Y2Ni2Ga2O9 (Pbam)

The starting structure is that of Bi2Fe2Ga2O9 (Pbam), with Fe replaced by Ni, and Bi replaced by Y.

VASP relaxed the atoms and the lattice in PBE+U, with PBE PAW potentials (O, Ni_pv, Ga_d, Y_sv), a 520 eV cutoff, Gaussian smearing of 0.05 eV, U = 6.2 eV on Ni d and 3×3×4 k-points along the computed cell's own vectors. r2SCAN was run once at that geometry, with no U, from the same starting spins. The spins are collinear and spin–orbit coupling is left out, so no moment has an orbital part. An atom's moment is the part within a sphere round it, so the atoms' moments needn't add up to the cell's. In a test, such moments on V to Ni lay typically 0.2 to 0.4 μB from measured ordered moments. In a test, a search of spin orders like the one below ended with antiparallel spins for three in four known antiferromagnets, and with parallel ones for seven in eight ferromagnets.

Computing times, on virtual CPUs of a shared Intel Xeon server
Method | k-points | Work | Runs | Total CPU time
PBE+U (VASP) | 3×3×4 | 1 cell of 30 atoms, relaxed | 12 | 11 h
r2SCAN (VASP) | 3×3×4 | 1 cell of 30 atoms, fixed geometry | 1 | 76 min
A total includes any relaxation, mostly from another method's geometry, and further runs for band edges, spin states, other properties or references, whose cells and meshes can differ.

A machine-learned potential finds that the relaxed structure, once disturbed, distorts and gains about 41 meV per atom or more. The PBE+U formation energy is against the pure elements, each relaxed by the same method but with no U on Ni. It includes the fitted corrections of Wang et al. (2021) that the Materials Project uses: −0.687 eV for each O and −2.541 eV for each Ni. In a test on known compounds, such values lay typically 0.05 eV per atom from measured enthalpies, and over 0.18 in one case of ten. It doesn't show whether the crystal is stable against other compounds.

Property | Method and value
Net spin moment of the 30-atom cell | PBE+U gives 4.00 μB, r2SCAN gives 4.00 μB
Formation energy | PBE+U gives −2.317 eV/atom
Volume | PBE+U gives 12.81 Å³ per atom

In PBE+U the state given has parallel spins, and a gap at the computed k-points. Its spins started with sizes of 1 μB on Ni. The crystal was first relaxed from a start with parallel spins, and two other patterns of signs were then tried at that geometry. The first state is the one given. The nearest other had antiparallel spins that cancel, and lay 10 meV per atom of Ni above it. So small a difference leaves the true order open. The relaxation kept the symmetry of the atoms and their starting spins. Any distortions of under 0.02 Å were then averaged out.

The crystal is orthorhombic, Pbam (No. 55), with a = 7.143 Å, b = 8.912 Å, c = 6.035 Å. These and the sites are of the conventional cell, and the computed one has 30 atoms.

Element | Site | Position | Spin moment in PBE+U (μB) | Spin moment in r2SCAN (μB)
O | 8i | 0.4203, 0.2688, 0.2330 | 0.02 | 0.06
O | 4g | 0.1881, 0.0355, 0 | −0.09 | 0.01
O | 2d | 0, 1/2, 1/2 | −0.34 | −0.29
O | 4h | 0.1599, 0.0512, 1/2 | −0.29 | −0.20
Ni | 4e | 0, 0, 0.2468 | 1.56 | 1.21
Ga | 4h | 0.3721, 0.1755, 1/2 | 0.01 | 0.02
Y | 4g | 0.1754, 0.2939, 0 | 0.00 | 0.00